Relaxed structures: Au4Al

In Au4Al, a fraction x of the Au atoms was replaced by Ag. Every composition used one cell of 5 atoms with 4 of these sites, and the atoms and the lattice relaxed.

Au4Al (I4/m), relaxed in PBEsol (our DFT code):
{"group": "I4/m", "cell": {"a": 7.272, "c": 3.125}, "sites": [["Al", "2a", 0, 0, 0], ["Au", "8h", 0.0833, 0.7207, 0.5]]}

Au4Al (I4/m), relaxed in optPBE-vdW (VASP):
{"group": "I4/m", "cell": {"a": 7.473, "c": 3.161}, "sites": [["Al", "2a", 0, 0, 0], ["Au", "8h", 0.078, 0.7234, 0.5]]}

Au4Al (I4/m), relaxed in HSE06 (our DFT code):
{"group": "I4/m", "cell": {"a": 7.41, "c": 3.083}, "sites": [["Al", "2a", 0, 0, 0], ["Au", "8h", 0.0819, 0.7219, 0.5]]}

Au4Al (I4/m), relaxed in HISS (our DFT code):
{"group": "I4/m", "cell": {"a": 7.389, "c": 3.083}, "sites": [["Al", "2a", 0, 0, 0], ["Au", "8h", 0.0826, 0.7216, 0.5]]}

Au4Al (I4/m), relaxed in LDA (SIESTA):
{"group": "I4/m", "cell": {"a": 7.2, "c": 3.133}, "sites": [["Al", "2a", 0, 0, 0], ["Au", "8h", 0.0848, 0.7186, 0.5]]}

Ag2Au2Al (C2/m), relaxed in optPBE-vdW (VASP) (doubtful: it relaxed to a cell whose proportions differ from the given one's by over 8%):
{"group": "C2/m", "cell": {"a": 9.251, "b": 3.867, "c": 6.539, "beta": 130.94}, "sites": [["Ag", "4i", 0.188, 0, 0.587], ["Al", "2a", 0, 0, 0], ["Au", "4i", 0.0931, 0.5, 0.8272]]}

Ag2Au2Al (C2/m), relaxed in r2SCAN (our DFT code):
{"group": "C2/m", "cell": {"a": 8.894, "b": 3.948, "c": 6.3, "beta": 130.22}, "sites": [["Ag", "4i", 0.1879, 0, 0.5824], ["Al", "2a", 0, 0, 0], ["Au", "4i", 0.0976, 0.5, 0.8264]]}

Ag2Au2Al (C2/m), relaxed in HSE06 (our DFT code):
{"group": "C2/m", "cell": {"a": 8.914, "b": 3.959, "c": 6.313, "beta": 130.15}, "sites": [["Ag", "4i", 0.1883, 0, 0.584], ["Al", "2a", 0, 0, 0], ["Au", "4i", 0.0976, 0.5, 0.8261]]}

Ag2Au2Al (C2/m), relaxed in HISS (our DFT code):
{"group": "C2/m", "cell": {"a": 8.87, "b": 3.968, "c": 6.28, "beta": 129.89}, "sites": [["Ag", "4i", 0.1883, 0, 0.5839], ["Al", "2a", 0, 0, 0], ["Au", "4i", 0.0981, 0.5, 0.8263]]}

Ag2Au2Al (C2/m), relaxed in LDA (SIESTA):
{"group": "C2/m", "cell": {"a": 8.479, "b": 4.095, "c": 5.949, "beta": 129.19}, "sites": [["Ag", "4i", 0.1905, 0, 0.5815], ["Al", "2a", 0, 0, 0], ["Au", "4i", 0.101, 0.5, 0.816]]}

Ag3AuAl (Cm), relaxed in HISS (our DFT code):
{"group": "Cm", "cell": {"a": 9.793, "b": 2.941, "c": 7.209, "beta": 124.68}, "sites": [["Ag", "2a", 0.0837, 0.5, 0.3846], ["Ag", "2a", 0.2215, 0, 0.8062], ["Ag", "2a", 0.4097, 0, 0.6142], ["Al", "2a", 0.0083, 0, 0.0028], ["Au", "2a", 0.2767, 0.5, 0.1921]]}

Ag4Al (I4/m), relaxed in PBEsol (our DFT code):
{"group": "I4/m", "cell": {"a": 7.255, "c": 3.096}, "sites": [["Ag", "8h", 0.0891, 0.7134, 0.5], ["Al", "2a", 0, 0, 0]]}

Ag4Al (I4/m), relaxed in optPBE-vdW (VASP):
{"group": "I4/m", "cell": {"a": 7.465, "c": 3.136}, "sites": [["Ag", "8h", 0.0872, 0.7148, 0.5], ["Al", "2a", 0, 0, 0]]}

Ag4Al (I4/m), relaxed in r2SCAN (our DFT code):
{"group": "I4/m", "cell": {"a": 7.355, "c": 3.1}, "sites": [["Ag", "8h", 0.0886, 0.7136, 0.5], ["Al", "2a", 0, 0, 0]]}

Ag4Al (I4/m), relaxed in HSE06 (our DFT code):
{"group": "I4/m", "cell": {"a": 7.289, "c": 3.219}, "sites": [["Ag", "8h", 0.0895, 0.7136, 0.5], ["Al", "2a", 0, 0, 0]]}

Ag4Al (I4/m), relaxed in HISS (our DFT code):
{"group": "I4/m", "cell": {"a": 7.283, "c": 3.218}, "sites": [["Ag", "8h", 0.09, 0.7132, 0.5], ["Al", "2a", 0, 0, 0]]}

Ag4Al (I4/m), relaxed in LDA (SIESTA):
{"group": "I4/m", "cell": {"a": 7.165, "c": 3.085}, "sites": [["Ag", "8h", 0.0901, 0.7118, 0.5], ["Al", "2a", 0, 0, 0]]}
